Relaxed structures: Ti4Ta4CrMo

Biaxial strain was applied to Ti4Ta4CrMo in the (001) plane. Positive strain is tensile. Indices refer to the conventional cell of the ordered crystal (P-1). The atoms and the rest of the lattice relaxed, so that the only stress is the imposed one.

Ti4Ta4CrMo (P-1), relaxed in SOGGA11 (VASP):
{"group": "P-1", "cell": {"a": 5.416, "b": 5.474, "c": 6.407, "alpha": 72.98, "beta": 72.85, "gamma": 85.57}, "sites": [["Cr", "1a", 0, 0, 0], ["Mo", "1b", 0, 0, 0.5], ["Ta", "2i", 0.3687, 0.1917, 0.6128], ["Ta", "2i", 0.3705, 0.1909, 0.1068], ["Ti", "2i", 0.1942, 0.6278, 0.293], ["Ti", "2i", 0.1966, 0.6273, 0.7953]]}

Ti4Ta4CrMo (P-1), relaxed in r2SCAN+SOC (our DFT code):
{"group": "P-1", "cell": {"a": 5.364, "b": 5.368, "c": 6.328, "alpha": 72.9, "beta": 72.87, "gamma": 85.83}, "sites": [["Cr", "1a", 0, 0, 0], ["Mo", "1b", 0, 0, 0.5], ["Ta", "2i", 0.198, 0.374, 0.1017], ["Ta", "2i", 0.1985, 0.3742, 0.6118], ["Ti", "2i", 0.3664, 0.8077, 0.2029], ["Ti", "2i", 0.3682, 0.8107, 0.7089]]}

Ti4Ta4CrMo (P-1), relaxed in HSE12 (our DFT code):
{"group": "P-1", "cell": {"a": 5.361, "b": 5.409, "c": 6.304, "alpha": 73.13, "beta": 72.84, "gamma": 86.31}, "sites": [["Cr", "1a", 0, 0, 0], ["Mo", "1b", 0, 0, 0.5], ["Ta", "2i", 0.1991, 0.3701, 0.0996], ["Ta", "2i", 0.1996, 0.3757, 0.612], ["Ti", "2i", 0.3569, 0.8147, 0.2017], ["Ti", "2i", 0.3599, 0.8188, 0.7111]]}

Ti4Ta4CrMo (P-1), relaxed in optB88-vdW (CP2K):
{"group": "P-1", "cell": {"a": 5.371, "b": 5.371, "c": 6.335, "alpha": 72.77, "beta": 72.92, "gamma": 85.5}, "sites": [["Cr", "1a", 0, 0, 0], ["Mo", "1b", 0, 0, 0.5], ["Ta", "2i", 0.3744, 0.1986, 0.6121], ["Ta", "2i", 0.3747, 0.1982, 0.1016], ["Ti", "2i", 0.1908, 0.6296, 0.2909], ["Ti", "2i", 0.1937, 0.6317, 0.7974]]}

Ti4Ta4CrMo (P-1), -1.2% biaxial strain in the (001) plane, relaxed in r2SCAN (our DFT code):
{"group": "P-1", "cell": {"a": 5.301, "b": 5.305, "c": 6.372, "alpha": 73.46, "beta": 73.21, "gamma": 85.79}, "sites": [["Cr", "1a", 0, 0, 0], ["Mo", "1b", 0, 0, 0.5], ["Ta", "2i", 0.3738, 0.1965, 0.1014], ["Ta", "2i", 0.3753, 0.1982, 0.6107], ["Ti", "2i", 0.1905, 0.6291, 0.2917], ["Ti", "2i", 0.1932, 0.632, 0.7982]]}

Ti4Ta4CrMo (P-1), -1.2% biaxial strain in the (001) plane, relaxed in PBEsol (our DFT code):
{"group": "P-1", "cell": {"a": 5.245, "b": 5.26, "c": 6.333, "alpha": 73.32, "beta": 73.16, "gamma": 85.57}, "sites": [["Cr", "1a", 0, 0, 0], ["Mo", "1b", 0, 0, 0.5], ["Ta", "2i", 0.376, 0.1972, 0.1015], ["Ta", "2i", 0.377, 0.1992, 0.6098], ["Ti", "2i", 0.1923, 0.6265, 0.2914], ["Ti", "2i", 0.1949, 0.6293, 0.7987]]}

Ti4Ta4CrMo (P-1), -1.2% biaxial strain in the (001) plane, relaxed in HSE06 (our DFT code):
{"group": "P-1", "cell": {"a": 5.298, "b": 5.331, "c": 6.335, "alpha": 73.4, "beta": 73.7, "gamma": 86.14}, "sites": [["Cr", "1a", 0, 0, 0], ["Mo", "1b", 0, 0, 0.5], ["Ta", "2i", 0.1977, 0.3706, 0.0992], ["Ta", "2i", 0.1995, 0.3755, 0.611], ["Ti", "2i", 0.3602, 0.8113, 0.202], ["Ti", "2i", 0.3649, 0.8147, 0.7088]]}

Ti4Ta4CrMo (P-1), -2.4% biaxial strain in the (001) plane, relaxed in r2SCAN (our DFT code):
{"group": "P-1", "cell": {"a": 5.237, "b": 5.24, "c": 6.423, "alpha": 73.88, "beta": 73.53, "gamma": 85.79}, "sites": [["Cr", "1a", 0, 0, 0], ["Mo", "1b", 0, 0, 0.5], ["Ta", "2i", 0.3749, 0.1966, 0.1005], ["Ta", "2i", 0.3774, 0.1993, 0.6092], ["Ti", "2i", 0.1907, 0.6278, 0.2916], ["Ti", "2i", 0.1933, 0.6315, 0.7991]]}

Ti4Ta4CrMo (P-1), -2.4% biaxial strain in the (001) plane, relaxed in PBEsol (our DFT code):
{"group": "P-1", "cell": {"a": 5.181, "b": 5.196, "c": 6.385, "alpha": 73.76, "beta": 73.49, "gamma": 85.57}, "sites": [["Cr", "1a", 0, 0, 0], ["Mo", "1b", 0, 0, 0.5], ["Ta", "2i", 0.3769, 0.1972, 0.1006], ["Ta", "2i", 0.3793, 0.2006, 0.6083], ["Ti", "2i", 0.1925, 0.6252, 0.2912], ["Ti", "2i", 0.1949, 0.6288, 0.7997]]}

Ti4Ta4CrMo (P-1), -2.4% biaxial strain in the (001) plane, relaxed in HSE06 (our DFT code):
{"group": "P-1", "cell": {"a": 5.234, "b": 5.267, "c": 6.373, "alpha": 73.78, "beta": 74.3, "gamma": 86.14}, "sites": [["Cr", "1a", 0, 0, 0], ["Mo", "1b", 0, 0, 0.5], ["Ta", "2i", 0.1981, 0.3716, 0.0978], ["Ta", "2i", 0.2008, 0.3776, 0.6097], ["Ti", "2i", 0.3598, 0.8109, 0.2015], ["Ti", "2i", 0.3662, 0.8142, 0.7087]]}

Ti4Ta4CrMo (P-1), -3.6% biaxial strain in the (001) plane, relaxed in r2SCAN (our DFT code):
{"group": "P-1", "cell": {"a": 5.172, "b": 5.176, "c": 6.481, "alpha": 74.26, "beta": 73.88, "gamma": 85.8}, "sites": [["Cr", "1a", 0, 0, 0], ["Mo", "1b", 0, 0, 0.5], ["Ta", "2i", 0.3761, 0.1968, 0.0996], ["Ta", "2i", 0.3803, 0.2009, 0.6074], ["Ti", "2i", 0.1906, 0.6268, 0.2906], ["Ti", "2i", 0.1932, 0.6314, 0.8005]]}

Ti4Ta4CrMo (P-1), -3.6% biaxial strain in the (001) plane, relaxed in PBEsol (our DFT code):
{"group": "P-1", "cell": {"a": 5.118, "b": 5.132, "c": 6.447, "alpha": 74.12, "beta": 73.84, "gamma": 85.57}, "sites": [["Cr", "1a", 0, 0, 0], ["Mo", "1b", 0, 0, 0.5], ["Ta", "2i", 0.3782, 0.1976, 0.0996], ["Ta", "2i", 0.3819, 0.2022, 0.6067], ["Ti", "2i", 0.1923, 0.6243, 0.2906], ["Ti", "2i", 0.1945, 0.6287, 0.801]]}

Ti4Ta4CrMo (P-1), -3.6% biaxial strain in the (001) plane, relaxed in SOGGA11 (VASP):
{"group": "P-1", "cell": {"a": 5.22, "b": 5.276, "c": 6.569, "alpha": 74.23, "beta": 73.67, "gamma": 85.58}, "sites": [["Cr", "1a", 0, 0, 0], ["Mo", "1b", 0, 0, 0.5], ["Ta", "2i", 0.375, 0.1944, 0.6078], ["Ta", "2i", 0.3753, 0.1917, 0.103], ["Ti", "2i", 0.1948, 0.6245, 0.2936], ["Ti", "2i", 0.1967, 0.6252, 0.7982]]}

Ti4Ta4CrMo (P-1), -3.6% biaxial strain in the (001) plane, relaxed in r2SCAN+SOC (our DFT code):
{"group": "P-1", "cell": {"a": 5.17, "b": 5.174, "c": 6.474, "alpha": 73.95, "beta": 74.2, "gamma": 85.83}, "sites": [["Cr", "1a", 0, 0, 0], ["Mo", "1b", 0, 0, 0.5], ["Ta", "2i", 0.198, 0.3768, 0.099], ["Ta", "2i", 0.202, 0.3808, 0.6072], ["Ti", "2i", 0.3677, 0.8073, 0.1997], ["Ti", "2i", 0.3723, 0.8101, 0.7095]]}

Ti4Ta4CrMo (P-1), -3.6% biaxial strain in the (001) plane, relaxed in HSE06 (our DFT code):
{"group": "P-1", "cell": {"a": 5.17, "b": 5.202, "c": 6.422, "alpha": 74.25, "beta": 74.74, "gamma": 86.14}, "sites": [["Cr", "1a", 0, 0, 0], ["Mo", "1b", 0, 0, 0.5], ["Ta", "2i", 0.1988, 0.373, 0.0966], ["Ta", "2i", 0.203, 0.3808, 0.6075], ["Ti", "2i", 0.3587, 0.8109, 0.2008], ["Ti", "2i", 0.3665, 0.8146, 0.71]]}

Ti4Ta4CrMo (P-1), -3.6% biaxial strain in the (001) plane, relaxed in HSE12 (our DFT code):
{"group": "P-1", "cell": {"a": 5.172, "b": 5.213, "c": 6.408, "alpha": 74.46, "beta": 74.76, "gamma": 86.29}, "sites": [["Cr", "1a", 0, 0, 0], ["Mo", "1b", 0, 0, 0.5], ["Ta", "2i", 0.1993, 0.3724, 0.0962], ["Ta", "2i", 0.205, 0.3834, 0.6062], ["Ti", "2i", 0.3544, 0.8129, 0.2003], ["Ti", "2i", 0.3636, 0.8175, 0.7114]]}

Ti4Ta4CrMo (P-1), -3.6% biaxial strain in the (001) plane, relaxed in optB88-vdW (CP2K):
{"group": "P-1", "cell": {"a": 5.177, "b": 5.177, "c": 6.494, "alpha": 74.02, "beta": 74.26, "gamma": 85.5}, "sites": [["Cr", "1a", 0, 0, 0], ["Mo", "1b", 0, 0, 0.5], ["Ta", "2i", 0.1982, 0.3776, 0.0984], ["Ta", "2i", 0.2023, 0.3814, 0.6072], ["Ti", "2i", 0.3689, 0.8064, 0.1997], ["Ti", "2i", 0.3741, 0.8083, 0.71]]}

Ti4Ta4CrMo (P-1), -3.6% biaxial strain in the (001) plane, other dimensions held, relaxed in r2SCAN (our DFT code):
{"group": "P-1", "cell": {"a": 5.172, "b": 5.176, "c": 6.296, "alpha": 73.46, "beta": 73.44, "gamma": 85.79}, "sites": [["Cr", "1a", 0, 0, 0], ["Mo", "1b", 0, 0, 0.5], ["Ta", "2i", 0.3767, 0.1992, 0.1004], ["Ta", "2i", 0.3785, 0.2023, 0.6084], ["Ti", "2i", 0.1902, 0.6275, 0.291], ["Ti", "2i", 0.1932, 0.631, 0.7993]]}

Ti4Ta4CrMo (P-1), -3.6% biaxial strain in the (001) plane, other dimensions held, relaxed in PBEsol (our DFT code):
{"group": "P-1", "cell": {"a": 5.118, "b": 5.132, "c": 6.251, "alpha": 73.29, "beta": 73.38, "gamma": 85.57}, "sites": [["Cr", "1a", 0, 0, 0], ["Mo", "1b", 0, 0, 0.5], ["Ta", "2i", 0.3787, 0.2, 0.1003], ["Ta", "2i", 0.3801, 0.2032, 0.6078], ["Ti", "2i", 0.1918, 0.6249, 0.2909], ["Ti", "2i", 0.1946, 0.6283, 0.7996]]}

Ti4Ta4CrMo (P-1), -3.6% biaxial strain in the (001) plane, other dimensions held, relaxed in HSE06 (our DFT code):
{"group": "P-1", "cell": {"a": 5.169, "b": 5.202, "c": 6.267, "alpha": 73.6, "beta": 73.57, "gamma": 86.14}, "sites": [["Cr", "1a", 0, 0, 0], ["Mo", "1b", 0, 0, 0.5], ["Ta", "2i", 0.2008, 0.3733, 0.0987], ["Ta", "2i", 0.2038, 0.3786, 0.6082], ["Ti", "2i", 0.3611, 0.8108, 0.2011], ["Ti", "2i", 0.3666, 0.8146, 0.7098]]}
